Relaxed structures: W4MoGe5Si5

One point defect at a time was put into W4MoGe5Si5: Si vacancy (site 3 of 5); W-on-Si antisite (site 4 of 5); Ge vacancy (next to 2 Ge, 3 Si and 5 W). The perfect cell has 30 atoms. Its lattice was held, and the atoms relaxed.

W4MoGe5Si5 (Cm), relaxed in r2SCAN:
{"group": "Cm", "cell": {"a": 12.218, "b": 4.622, "c": 8.002, "beta": 109.25}, "sites": [["Ge", "2a", 0.0038, 0, 0.667], ["Ge", "2a", 0.0981, 0.5, 0.1341], ["Ge", "2a", 0.298, 0.5, 0.7297], ["Ge", "2a", 0.3019, 0.5, 0.0695], ["Ge", "2a", 0.397, 0, 0.531], ["Mo", "2a", 0.1982, 0, 0.5973], ["Si", "2a", 0.0002, 0, 0.3292], ["Si", "2a", 0.1012, 0.5, 0.4694], ["Si", "2a", 0.198, 0, 0.9312], ["Si", "2a", 0.2016, 0, 0.2685], ["Si", "2a", 0.4021, 0, 0.8729], ["W", "2a", 0.0018, 0, 0.002], ["W", "2a", 0.1, 0.5, 0.8], ["W", "2a", 0.2981, 0.5, 0.3981], ["W", "2a", 0.3998, 0, 0.2]]}

W4MoGe5Si5 (Cm), relaxed in PBEsol:
{"group": "Cm", "cell": {"a": 12.192, "b": 4.603, "c": 7.979, "beta": 108.99}, "sites": [["Ge", "2a", 0.1027, 0.5, 0.4684], ["Ge", "2a", 0.1984, 0, 0.931], ["Ge", "2a", 0.2017, 0, 0.2699], ["Ge", "2a", 0.4016, 0, 0.8656], ["Ge", "2a", 0.4966, 0.5, 0.3334], ["Mo", "2a", 0.3017, 0.5, 0.4026], ["Si", "2a", 0.0983, 0.5, 0.1278], ["Si", "2a", 0.2987, 0.5, 0.7318], ["Si", "2a", 0.3016, 0.5, 0.0686], ["Si", "2a", 0.399, 0, 0.5308], ["Si", "2a", 0.4995, 0.5, 0.6701], ["W", "2a", 0.1002, 0.5, 0.7999], ["W", "2a", 0.2018, 0, 0.6018], ["W", "2a", 0.4001, 0, 0.2], ["W", "2a", 0.4982, 0.5, 0.9981]]}

A neutral Si vacancy (site 3 of 5) in W4MoGe5Si5 (Cm), 30-atom cell, relaxed in r2SCAN:
29
Lattice="-6.1087 -2.3112 -0.0199 -3.4463 2.3112 -7.566 0 -9.245 0" pbc="T T T"
W -9.532 -0.015 -7.568
W -3.501 -2.298 -7.525
Ge -6.082 -6.795 -7.089
Ge -6.082 -2.44 -7.104
Ge -8.68 -6.896 -6.597
Ge -8.687 -2.348 -6.596
W -5.216 0 -6.076
W -5.153 -4.624 -6
Si -7.815 -9.245 -5.564
Si -7.761 -4.62 -5.62
Si -4.336 -6.95 -5.056
Si -4.331 -2.292 -5.076
W -6.949 -6.94 -4.554
W -6.963 -2.307 -4.572
Si -3.463 -4.619 -4.035
Si -3.458 -0.005 -4.036
Ge -6.094 -9.208 -3.546
Ge -6.118 -4.663 -3.539
Mo -2.577 -6.946 -3.142
Mo -2.609 -2.302 -3.063
Ge -5.197 -2.311 -2.548
Ge -5.043 -6.933 -2.353
Ge -1.754 -4.667 -2.036
Ge -1.785 0.043 -2.025
W -4.389 -9.332 -1.539
W -4.383 -4.536 -1.542
Si -0.88 -2.306 -0.971
Si -0.943 -6.94 -0.934
Si -3.485 -2.31 -0.52

A neutral Si vacancy (site 3 of 5) in W4MoGe5Si5 (Cm), 30-atom cell, relaxed in PBEsol:
29
Lattice="-6.0958 -2.3013 -0.0345 -3.4571 2.3015 -7.5645 0 -9.2053 0.0002" pbc="T T T"
W -9.531 -0.014 -7.581
W -3.508 -2.288 -7.525
Ge -6.092 -6.757 -7.102
Ge -6.091 -2.44 -7.115
Ge -8.68 -6.872 -6.607
Ge -8.686 -2.332 -6.605
W -5.22 0 -6.079
W -5.156 -4.604 -6.004
Si -7.812 -9.205 -5.576
Si -7.758 -4.6 -5.639
Si -4.34 -6.922 -5.056
Si -4.332 -2.281 -5.077
W -6.946 -6.91 -4.565
W -6.958 -2.297 -4.581
Si -3.464 -4.6 -4.036
Si -3.461 -0.004 -4.039
Ge -6.089 -9.168 -3.55
Ge -6.111 -4.643 -3.546
Mo -2.58 -6.915 -3.139
Mo -2.61 -2.293 -3.065
Ge -5.194 -2.302 -2.558
Ge -5.038 -6.903 -2.363
Ge -1.748 -4.641 -2.039
Ge -1.781 0.037 -2.029
W -4.375 -4.52 -1.55
W -4.382 -9.289 -1.546
Si -0.881 -2.297 -0.975
Si -0.957 -6.909 -0.938
Si -3.474 -2.301 -0.526

A neutral W-on-Si antisite (site 4 of 5) in W4MoGe5Si5 (Cm), 30-atom cell, relaxed in r2SCAN:
30
Lattice="-6.1087 -2.3112 -0.0199 -3.4463 2.3112 -7.566 0 -9.245 0" pbc="T T T"
W -9.511 -0.005 -7.551
W -3.439 -2.311 -7.545
Ge -6.073 -6.934 -7.054
Ge -6.065 -2.315 -7.066
Ge -8.739 -6.908 -6.569
Ge -8.691 -2.338 -6.579
W -5.177 -0.014 -6.074
W -5.24 -4.608 -6.039
W -7.754 -9.241 -5.593
Si -7.817 -4.623 -5.555
Si -4.315 -6.921 -5.062
Si -4.306 -2.32 -5.071
W -6.978 -6.921 -4.559
W -6.967 -2.318 -4.555
Si -3.472 -4.632 -4.028
Si -3.469 0.009 -4.031
Ge -6.116 -9.246 -3.535
Ge -6.108 -4.623 -3.541
Mo -2.606 -2.313 -3.056
Mo -2.628 -6.93 -3.023
Ge -5.183 -6.929 -2.53
Ge -5.174 -2.316 -2.541
Ge -1.748 -4.617 -2.039
Ge -1.752 -0.007 -2.043
W -4.367 -9.231 -1.549
W -4.351 -4.634 -1.535
Si -0.876 -6.928 -0.964
Si -0.859 -2.32 -0.974
Si -3.479 -2.312 -0.58
Si -3.515 -6.934 -0.512

A neutral W-on-Si antisite (site 4 of 5) in W4MoGe5Si5 (Cm), 30-atom cell, relaxed in PBEsol:
30
Lattice="-6.0958 -2.3013 -0.0345 -3.4571 2.3015 -7.5645 0 -9.2053 0.0002" pbc="T T T"
W -9.508 -0.006 -7.565
W -3.451 -2.3 -7.544
Ge -6.079 -6.902 -7.063
Ge -6.071 -2.304 -7.075
Ge -8.733 -6.884 -6.578
Ge -8.685 -2.326 -6.589
W -5.177 -0.012 -6.078
W -5.245 -4.589 -6.042
W -7.743 -9.206 -5.608
Si -7.817 -4.605 -5.567
Si -4.312 -6.891 -5.065
Si -4.309 -2.309 -5.071
W -6.975 -6.891 -4.569
W -6.963 -2.311 -4.565
Si -3.476 -4.61 -4.031
Si -3.474 0.009 -4.034
Ge -6.114 -9.205 -3.544
Ge -6.103 -4.604 -3.547
Mo -2.607 -2.302 -3.059
Mo -2.629 -6.9 -3.024
Ge -5.173 -2.305 -2.552
Ge -5.182 -6.9 -2.543
Ge -1.747 -4.597 -2.039
Ge -1.751 -0.006 -2.043
W -4.364 -9.191 -1.556
W -4.346 -4.614 -1.543
Si -0.879 -6.9 -0.968
Si -0.861 -2.308 -0.98
Si -3.472 -2.3 -0.585
Si -3.507 -6.905 -0.52

A neutral Ge vacancy (next to 2 Ge, 3 Si and 5 W) in W4MoGe5Si5 (Cm), 30-atom cell, relaxed in r2SCAN:
29
Lattice="-6.1087 -2.3112 -0.0199 -3.4463 2.3112 -7.566 0 -9.245 0" pbc="T T T"
W -9.545 -9.234 -7.578
W -9.493 -4.632 -7.583
Ge -6.074 -6.934 -7.066
Ge -8.707 -6.933 -6.561
Ge -8.557 -2.308 -6.624
W -5.168 0.053 -6.052
W -5.191 -4.675 -6.045
Si -7.759 -9.285 -5.589
Si -7.789 -4.58 -5.577
Si -4.437 -2.309 -5.215
Si -4.308 -6.936 -5.083
W -6.975 -6.941 -4.555
W -6.978 -2.303 -4.534
Si -3.467 -0.022 -4.051
Si -3.452 -4.601 -4.03
Ge -6.122 -4.631 -3.551
Ge -6.121 -9.237 -3.549
Mo -2.614 -6.938 -3.062
Mo -2.621 -2.307 -3.079
Ge -5.168 -2.295 -2.558
Ge -5.189 -6.952 -2.533
Ge -1.743 -0.003 -2.051
Ge -1.846 -4.62 -1.867
W -4.407 -4.618 -1.568
W -4.35 -9.249 -1.517
Si -0.897 -6.897 -0.934
Si -0.89 -2.348 -0.927
Si -3.488 -6.799 -0.483
Si -3.472 -2.451 -0.502

A neutral Ge vacancy (next to 2 Ge, 3 Si and 5 W) in W4MoGe5Si5 (Cm), 30-atom cell, relaxed in PBEsol:
29
Lattice="-6.0958 -2.3013 -0.0345 -3.4571 2.3015 -7.5645 0 -9.2053 0.0002" pbc="T T T"
W -9.543 -9.195 -7.592
W -9.494 -4.611 -7.596
Ge -6.08 -6.904 -7.074
Ge -8.703 -6.903 -6.573
Ge -8.546 -2.299 -6.636
W -5.197 -4.651 -6.051
W -5.173 0.049 -6.058
Si -7.762 -9.239 -5.596
Si -7.795 -4.567 -5.584
Si -4.44 -2.299 -5.217
Si -4.311 -6.906 -5.084
W -6.972 -6.911 -4.566
W -6.973 -2.294 -4.547
Si -3.47 -0.023 -4.057
Si -3.457 -4.581 -4.033
Ge -6.116 -9.198 -3.557
Ge -6.118 -4.61 -3.56
Mo -2.617 -6.907 -3.064
Mo -2.622 -2.297 -3.079
Ge -5.164 -2.285 -2.57
Ge -5.187 -6.923 -2.543
Ge -1.743 -0.003 -2.052
Ge -1.843 -4.601 -1.862
W -4.401 -4.598 -1.578
W -4.345 -9.209 -1.526
Si -0.895 -6.873 -0.942
Si -0.887 -2.331 -0.934
Si -3.476 -6.764 -0.487
Si -3.46 -2.445 -0.504
